Relaxed structures: WTeO6

Hydrostatic pressure was applied to WTeO6. The atoms and the lattice relaxed at each pressure.

WTeO6 (P4/mmm), unstable to distortion according to a learned potential, relaxed in r2SCAN (our DFT code):
{"group": "P4/mmm", "cell": {"a": 3.778, "c": 7.542}, "sites": [["O", "2e", 0, 0.5, 0.5], ["O", "2f", 0, 0.5, 0], ["O", "2g", 0, 0, 0.2505], ["Te", "1b", 0, 0, 0.5], ["W", "1a", 0, 0, 0]]}

WTeO6 (P4/mmm), unstable to distortion according to a learned potential, relaxed in LDA (VASP):
{"group": "P4/mmm", "cell": {"a": 3.779, "c": 7.544}, "sites": [["O", "2e", 0, 0.5, 0.5], ["O", "2f", 0, 0.5, 0], ["O", "2g", 0, 0, 0.25], ["Te", "1b", 0, 0, 0.5], ["W", "1a", 0, 0, 0]]}

WTeO6 (P4/mmm), unstable to distortion according to a learned potential, relaxed in r2SCAN+SOC (our DFT code):
{"group": "P4/mmm", "cell": {"a": 3.777, "c": 7.54}, "sites": [["O", "2e", 0, 0.5, 0.5], ["O", "2f", 0, 0.5, 0], ["O", "2g", 0, 0, 0.2504], ["Te", "1b", 0, 0, 0.5], ["W", "1a", 0, 0, 0]]}

WTeO6 (P4/mmm), at 5 GPa, relaxed in r2SCAN (our DFT code):
{"group": "P4/mmm", "cell": {"a": 3.752, "c": 7.489}, "sites": [["O", "2e", 0, 0.5, 0.5], ["O", "2f", 0, 0.5, 0], ["O", "2g", 0, 0, 0.2507], ["Te", "1b", 0, 0, 0.5], ["W", "1a", 0, 0, 0]]}

WTeO6 (P4/mmm), at 5 GPa, relaxed in PBEsol (our DFT code):
{"group": "P4/mmm", "cell": {"a": 3.763, "c": 7.511}, "sites": [["O", "2e", 0, 0.5, 0.5], ["O", "2f", 0, 0.5, 0], ["O", "2g", 0, 0, 0.2498], ["Te", "1b", 0, 0, 0.5], ["W", "1a", 0, 0, 0]]}

WTeO6 (P4/mmm), at 5 GPa, relaxed in LDA (VASP):
{"group": "P4/mmm", "cell": {"a": 3.751, "c": 7.488}, "sites": [["O", "2e", 0, 0.5, 0.5], ["O", "2f", 0, 0.5, 0], ["O", "2g", 0, 0, 0.2504], ["Te", "1b", 0, 0, 0.5], ["W", "1a", 0, 0, 0]]}

WTeO6 (P4/mmm), at 10 GPa, relaxed in r2SCAN (our DFT code):
{"group": "P4/mmm", "cell": {"a": 3.729, "c": 7.442}, "sites": [["O", "2e", 0, 0.5, 0.5], ["O", "2f", 0, 0.5, 0], ["O", "2g", 0, 0, 0.2508], ["Te", "1b", 0, 0, 0.5], ["W", "1a", 0, 0, 0]]}

WTeO6 (P4/mmm), at 10 GPa, relaxed in PBEsol (our DFT code):
{"group": "P4/mmm", "cell": {"a": 3.737, "c": 7.458}, "sites": [["O", "2e", 0, 0.5, 0.5], ["O", "2f", 0, 0.5, 0], ["O", "2g", 0, 0, 0.2502], ["Te", "1b", 0, 0, 0.5], ["W", "1a", 0, 0, 0]]}

WTeO6 (P4/mmm), at 10 GPa, relaxed in LDA (VASP):
{"group": "P4/mmm", "cell": {"a": 3.728, "c": 7.44}, "sites": [["O", "2e", 0, 0.5, 0.5], ["O", "2f", 0, 0.5, 0], ["O", "2g", 0, 0, 0.2507], ["Te", "1b", 0, 0, 0.5], ["W", "1a", 0, 0, 0]]}

WTeO6 (P4/mmm), at 15 GPa, relaxed in r2SCAN (our DFT code):
{"group": "P4/mmm", "cell": {"a": 3.708, "c": 7.399}, "sites": [["O", "2e", 0, 0.5, 0.5], ["O", "2f", 0, 0.5, 0], ["O", "2g", 0, 0, 0.251], ["Te", "1b", 0, 0, 0.5], ["W", "1a", 0, 0, 0]]}

WTeO6 (P4/mmm), at 15 GPa, relaxed in PBEsol (our DFT code):
{"group": "P4/mmm", "cell": {"a": 3.715, "c": 7.412}, "sites": [["O", "2e", 0, 0.5, 0.5], ["O", "2f", 0, 0.5, 0], ["O", "2g", 0, 0, 0.2504], ["Te", "1b", 0, 0, 0.5], ["W", "1a", 0, 0, 0]]}

WTeO6 (P4/mmm), at 15 GPa, relaxed in LDA (VASP):
{"group": "P4/mmm", "cell": {"a": 3.706, "c": 7.397}, "sites": [["O", "2e", 0, 0.5, 0.5], ["O", "2f", 0, 0.5, 0], ["O", "2g", 0, 0, 0.2509], ["Te", "1b", 0, 0, 0.5], ["W", "1a", 0, 0, 0]]}

WTeO6 (P4/mmm), at 15 GPa, relaxed in r2SCAN+SOC (our DFT code):
{"group": "P4/mmm", "cell": {"a": 3.707, "c": 7.397}, "sites": [["O", "2e", 0, 0.5, 0.5], ["O", "2f", 0, 0.5, 0], ["O", "2g", 0, 0, 0.2509], ["Te", "1b", 0, 0, 0.5], ["W", "1a", 0, 0, 0]]}
